Relaxed structures: AgCNS

In AgCNS, one Ag atom in 8 was replaced by Co, In or Au. All runs used one cell of 32 atoms, in which the atoms and the lattice relaxed.

AgCNS (Pnnm), relaxed in r2SCAN+rVV10:
{"group": "Pnnm", "cell": {"a": 6.928, "b": 11.217, "c": 3.941}, "sites": [["Ag", "4g", 0.1582, 0.1365, 0], ["C", "4g", 0.1432, 0.3703, 0.5], ["N", "4g", 0.2466, 0.4526, 0.5], ["S", "4g", 0.0038, 0.2512, 0.5]]}

Co substituting for Ag in AgCNS (Pnnm), 1 in 8, spin-polarized, relaxed in PBEsol:
32
Lattice="-6.7489 -0.0142 -4.0964 6.7489 0.0142 -4.0964 -0.0222 -11.087 0" pbc="T T T"
S 0.333 -8.424 -6.245
C 1.112 -6.954 -6.199
N 1.688 -5.931 -6.19
Ag 2.107 -3.835 -6.238
Ag -2.183 -7.309 -6.071
N -1.683 -5.241 -6.063
C -1.102 -4.222 -6.086
S -0.29 -2.78 -6.116
N -4.997 -11.058 -4.096
N -1.661 -10.669 -4.096
N 5.179 -10.705 -4.096
C -2.376 -9.738 -4.096
C 4.523 -9.73 -4.096
Ag 1.23 -9.423 -4.096
Co -5.514 -9.282 -4.096
S -3.358 -8.395 -4.096
S 3.647 -8.328 -4.096
S 3.122 -2.867 -4.096
S -3.77 -2.545 -4.096
Ag -1.323 -1.692 -4.096
Ag 5.47 -1.74 -4.096
C 2.303 -1.429 -4.096
C -4.515 -1.058 -4.096
N 1.697 -0.425 -4.096
Ag -2.183 -7.309 -2.122
N -1.683 -5.241 -2.129
C -1.102 -4.222 -2.107
S -0.29 -2.78 -2.077
C 1.112 -6.954 -1.994
N 1.688 -5.931 -2.003
Ag 2.107 -3.835 -1.954
S 0.333 -8.424 -1.948

Co substituting for Ag in AgCNS (Pnnm), 1 in 8, spin-polarized, relaxed in HSE06:
32
Lattice="-7.1073 -0.0322 -4.2698 7.1073 0.0322 -4.2698 -0.052 -11.365 0" pbc="T T T"
S 0.489 -8.569 -6.502
C 1.217 -7.074 -6.485
N 1.729 -6.034 -6.483
Ag 2.08 -3.845 -6.481
Ag -2.207 -7.554 -6.359
C -1.224 -4.373 -6.361
S -0.468 -2.898 -6.387
N -1.749 -5.404 -6.342
N -5.229 -11.372 -4.27
N -1.84 -11.005 -4.27
N 5.305 -11.028 -4.27
C -2.462 -10.029 -4.27
C 4.749 -10.013 -4.27
Ag 1.399 -9.559 -4.27
Co -5.663 -9.486 -4.27
S -3.342 -8.619 -4.27
S 3.96 -8.555 -4.27
S 3.105 -2.873 -4.27
S -4.094 -2.614 -4.27
Ag 5.61 -1.856 -4.27
Ag -1.493 -1.824 -4.27
C 2.34 -1.402 -4.27
C -4.766 -1.092 -4.27
N 1.8 -0.377 -4.27
Ag -2.207 -7.554 -2.181
N -1.749 -5.404 -2.197
C -1.224 -4.373 -2.179
S -0.468 -2.898 -2.153
C 1.217 -7.074 -2.055
N 1.729 -6.034 -2.057
Ag 2.08 -3.845 -2.059
S 0.489 -8.569 -2.037

In substituting for Ag in AgCNS (Pnnm), 1 in 8, relaxed in r2SCAN:
32
Lattice="-7.0087 0.2224 -4.0669 7.0581 0.1546 -4.1496 0.0545 -11.1673 0.5202" pbc="T T T"
S 0.175 -8.17 -6.163
C 1.124 -6.826 -6.074
N 1.815 -5.886 -6.008
S -0.07 -2.526 -5.952
Ag -2.301 -6.925 -5.86
N -1.688 -4.833 -5.899
C -1.012 -3.884 -5.929
Ag 2.475 -3.823 -5.878
Ag 1.281 -9.407 -4.198
S -3.384 -8.291 -4.001
S 3.715 -8.189 -4.041
C -2.37 -9.585 -3.862
C 2.394 -1.219 -3.857
N 1.726 -0.263 -3.938
C 4.575 -9.577 -3.849
Ag -1.014 -1.351 -3.773
N -1.634 -10.484 -3.741
N 5.205 -10.546 -3.672
S 3.29 -2.597 -3.723
S -3.527 -2.547 -3.621
Ag 5.699 -1.419 -3.628
C -4.316 -1.153 -3.231
N -4.885 -0.158 -2.98
S 0.124 -8.003 -2.212
Ag -2.337 -7.042 -1.928
C 1.109 -6.724 -1.924
N -1.777 -4.914 -1.755
N 1.848 -5.84 -1.718
C -1.088 -3.972 -1.744
S -0.174 -2.594 -1.708
Ag 2.234 -3.682 -1.583
In 1.036 -10.299 -0.292

In substituting for Ag in AgCNS (Pnnm), 1 in 8, relaxed in PBEsol:
32
Lattice="-6.9205 0.2283 -4.0345 6.9655 0.0628 -4.1153 0.1307 -11.1639 0.3999" pbc="T T T"
S 0.344 -8.282 -6.094
C 1.2 -6.869 -6.053
N 1.82 -5.872 -6.016
S -0.142 -2.569 -5.958
N -1.58 -5.009 -5.907
C -0.989 -3.997 -5.935
Ag -2.001 -7.099 -5.841
Ag 2.315 -3.818 -5.833
Ag 1.443 -9.324 -4.066
S -3.199 -8.284 -3.991
S 3.851 -8.248 -4.013
C 4.678 -9.668 -3.878
Ag -1.156 -1.478 -3.886
C 2.37 -1.198 -3.884
N 1.753 -0.2 -3.932
C -2.26 -9.639 -3.838
S 3.202 -2.628 -3.787
Ag 5.593 -1.574 -3.766
N 5.301 -10.659 -3.74
N -1.582 -10.591 -3.716
S -3.561 -2.637 -3.678
C -4.321 -1.225 -3.277
N -4.877 -0.217 -3.017
S 0.205 -8.012 -2.247
Ag -2.198 -7.087 -1.957
C 1.123 -6.669 -2.003
N 1.799 -5.725 -1.818
N -1.742 -4.99 -1.816
C -1.096 -4.01 -1.814
S -0.237 -2.589 -1.799
Ag 2.128 -3.609 -1.691
In 1.129 -10.269 -0.38

In substituting for Ag in AgCNS (Pnnm), 1 in 8, relaxed in HSE06:
32
Lattice="-7.2394 0.2227 -4.2628 7.2704 0.0505 -4.321 0.1378 -11.4855 0.3884" pbc="T T T"
S 0.503 -8.48 -6.399
C 1.299 -7.03 -6.368
N 1.853 -6.012 -6.334
N -1.642 -5.21 -6.255
C -1.123 -4.175 -6.269
S -0.35 -2.706 -6.274
Ag -2.006 -7.387 -6.166
Ag 2.345 -3.898 -6.09
In -5.882 -10.136 -4.581
Ag 1.648 -9.525 -4.316
S -3.135 -8.55 -4.164
S 4.209 -8.567 -4.199
N 1.879 -0.165 -4.165
C -2.292 -9.973 -4.051
C 5.003 -10.014 -4.091
Ag -1.383 -1.649 -4.116
C 2.417 -1.19 -4.106
N -1.719 -10.976 -3.959
N 5.576 -11.019 -3.977
S 3.184 -2.657 -3.993
Ag 5.733 -1.721 -3.973
S -3.929 -2.731 -3.893
C -4.659 -1.298 -3.505
N -5.177 -0.29 -3.237
S 0.371 -8.185 -2.449
C 1.22 -6.791 -2.226
N 1.825 -5.816 -2.051
Ag -2.121 -7.387 -2.005
N -1.798 -5.183 -1.922
C -1.228 -4.174 -1.929
S -0.439 -2.713 -1.922
Ag 2.085 -3.636 -1.792

Au substituting for Ag in AgCNS (Pnnm), 1 in 8, relaxed in r2SCAN (doubtful):
32
Lattice="-7.0929 0.1636 -4.0732 7.101 0.0681 -4.0876 0.0736 -11.1287 0.32" pbc="T T T"
Au 1.14 -9.832 -6.678
N 1.781 -5.918 -6.174
Ag 2.658 -3.931 -6.212
S -0.012 -2.677 -6.164
N -1.729 -4.909 -6.06
C -1.015 -3.988 -6.118
Ag -2.764 -6.825 -5.952
C 1.063 -6.824 -6.047
S -0.002 -8.077 -5.807
N -1.677 -10.49 -4.057
S 3.669 -8.203 -4.07
S -3.546 -2.664 -4.13
Ag -0.987 -1.387 -4.091
C -2.38 -9.556 -4.017
C 4.553 -9.591 -3.969
S 3.425 -2.712 -4.043
C 2.467 -1.37 -4.029
N 1.755 -0.444 -4.004
N 5.181 -10.571 -3.912
S -3.363 -8.24 -3.924
C -4.426 -1.321 -3.808
Ag 1.259 -9.447 -3.742
Ag 5.912 -1.368 -3.716
N -5.067 -0.374 -3.581
Ag 2.191 -3.846 -2.097
Ag -2.116 -7.093 -1.993
S -0.144 -2.591 -1.977
N 1.833 -5.99 -1.852
N -1.723 -4.925 -1.915
C -1.048 -3.97 -1.949
C 1.126 -6.926 -1.806
S 0.21 -8.282 -1.721
